Relaxed structures: GeSi2

A uniaxial stress strained GeSi2 along [001]. Positive strain is tensile. The atoms and the rest of the lattice relaxed, so that the only stress is the imposed one.

GeSi2 (I-4m2), relaxed in LDA (GPAW):
{"group": "I-4m2", "cell": {"a": 3.877, "c": 16.387}, "sites": [["Ge", "4f", 0, 0.5, 0.5842], ["Si", "2b", 0, 0, 0.5], ["Si", "2c", 0, 0.5, 0.25], ["Si", "4e", 0, 0, 0.1689]]}

GeSi2 (I-4m2), -2.4% uniaxial strain along [001], relaxed in r2SCAN (VASP):
{"group": "I-4m2", "cell": {"a": 3.924, "c": 16.099}, "sites": [["Ge", "4f", 0, 0.5, 0.0842], ["Si", "2a", 0, 0, 0], ["Si", "2d", 0, 0.5, 0.75], ["Si", "4e", 0, 0, 0.3311]]}

GeSi2 (I-4m2), -2.4% uniaxial strain along [001], relaxed in PBEsol (Quantum ESPRESSO):
{"group": "I-4m2", "cell": {"a": 3.923, "c": 16.07}, "sites": [["Ge", "4f", 0, 0.5, 0.0843], ["Si", "2a", 0, 0, 0], ["Si", "2d", 0, 0.5, 0.75], ["Si", "4e", 0, 0, 0.331]]}

GeSi2 (I-4m2), -2.4% uniaxial strain along [001], relaxed in LDA (GPAW):
{"group": "I-4m2", "cell": {"a": 3.905, "c": 15.994}, "sites": [["Ge", "4f", 0, 0.5, 0.0843], ["Si", "2a", 0, 0, 0], ["Si", "2d", 0, 0.5, 0.75], ["Si", "4e", 0, 0, 0.331]]}

GeSi2 (I-4m2), -1.2% uniaxial strain along [001], relaxed in r2SCAN (VASP):
{"group": "I-4m2", "cell": {"a": 3.91, "c": 16.297}, "sites": [["Ge", "4f", 0, 0.5, 0.0842], ["Si", "2a", 0, 0, 0], ["Si", "2d", 0, 0.5, 0.75], ["Si", "4e", 0, 0, 0.3311]]}

GeSi2 (I-4m2), -1.2% uniaxial strain along [001], relaxed in PBEsol (Quantum ESPRESSO):
{"group": "I-4m2", "cell": {"a": 3.909, "c": 16.267}, "sites": [["Ge", "4f", 0, 0.5, 0.5842], ["Si", "2b", 0, 0, 0.5], ["Si", "2c", 0, 0.5, 0.25], ["Si", "4e", 0, 0, 0.1689]]}

GeSi2 (I-4m2), -1.2% uniaxial strain along [001], relaxed in LDA (GPAW):
{"group": "I-4m2", "cell": {"a": 3.891, "c": 16.19}, "sites": [["Ge", "4f", 0, 0.5, 0.0843], ["Si", "2a", 0, 0, 0], ["Si", "2d", 0, 0.5, 0.75], ["Si", "4e", 0, 0, 0.331]]}

GeSi2 (I-4m2), +1.2% uniaxial strain along [001], relaxed in r2SCAN (VASP):
{"group": "I-4m2", "cell": {"a": 3.886, "c": 16.693}, "sites": [["Ge", "4f", 0, 0.5, 0.5842], ["Si", "2b", 0, 0, 0.5], ["Si", "2c", 0, 0.5, 0.25], ["Si", "4e", 0, 0, 0.1688]]}

GeSi2 (I-4m2), +1.2% uniaxial strain along [001], relaxed in PBEsol (Quantum ESPRESSO):
{"group": "I-4m2", "cell": {"a": 3.883, "c": 16.662}, "sites": [["Ge", "4f", 0, 0.5, 0.0842], ["Si", "2a", 0, 0, 0], ["Si", "2d", 0, 0.5, 0.75], ["Si", "4e", 0, 0, 0.3312]]}

GeSi2 (I-4m2), +1.2% uniaxial strain along [001], relaxed in LDA (GPAW):
{"group": "I-4m2", "cell": {"a": 3.864, "c": 16.583}, "sites": [["Ge", "4f", 0, 0.5, 0.5842], ["Si", "2b", 0, 0, 0.5], ["Si", "2c", 0, 0.5, 0.25], ["Si", "4e", 0, 0, 0.1689]]}

GeSi2 (I-4m2), +2.4% uniaxial strain along [001], relaxed in r2SCAN (VASP):
{"group": "I-4m2", "cell": {"a": 3.875, "c": 16.891}, "sites": [["Ge", "4f", 0, 0.5, 0.5842], ["Si", "2b", 0, 0, 0.5], ["Si", "2c", 0, 0.5, 0.25], ["Si", "4e", 0, 0, 0.1688]]}

GeSi2 (I-4m2), +2.4% uniaxial strain along [001], relaxed in PBEsol (Quantum ESPRESSO):
{"group": "I-4m2", "cell": {"a": 3.87, "c": 16.86}, "sites": [["Ge", "4f", 0, 0.5, 0.5842], ["Si", "2b", 0, 0, 0.5], ["Si", "2c", 0, 0.5, 0.25], ["Si", "4e", 0, 0, 0.1688]]}

GeSi2 (I-4m2), +2.4% uniaxial strain along [001], relaxed in LDA (GPAW):
{"group": "I-4m2", "cell": {"a": 3.852, "c": 16.78}, "sites": [["Ge", "4f", 0, 0.5, 0.5842], ["Si", "2b", 0, 0, 0.5], ["Si", "2c", 0, 0.5, 0.25], ["Si", "4e", 0, 0, 0.1689]]}

GeSi2 (I-4m2), +2.4% uniaxial strain along [001], other dimensions held, relaxed in r2SCAN (VASP):
{"group": "I-4m2", "cell": {"a": 3.898, "c": 16.891}, "sites": [["Ge", "4f", 0, 0.5, 0.0842], ["Si", "2a", 0, 0, 0], ["Si", "2d", 0, 0.5, 0.75], ["Si", "4e", 0, 0, 0.3312]]}

GeSi2 (I-4m2), +2.4% uniaxial strain along [001], other dimensions held, relaxed in PBEsol (Quantum ESPRESSO):
{"group": "I-4m2", "cell": {"a": 3.895, "c": 16.86}, "sites": [["Ge", "4f", 0, 0.5, 0.5842], ["Si", "2b", 0, 0, 0.5], ["Si", "2c", 0, 0.5, 0.25], ["Si", "4e", 0, 0, 0.1688]]}

GeSi2 (I-4m2), +2.4% uniaxial strain along [001], other dimensions held, relaxed in LDA (GPAW):
{"group": "I-4m2", "cell": {"a": 3.877, "c": 16.78}, "sites": [["Ge", "4f", 0, 0.5, 0.5842], ["Si", "2b", 0, 0, 0.5], ["Si", "2c", 0, 0.5, 0.25], ["Si", "4e", 0, 0, 0.1689]]}
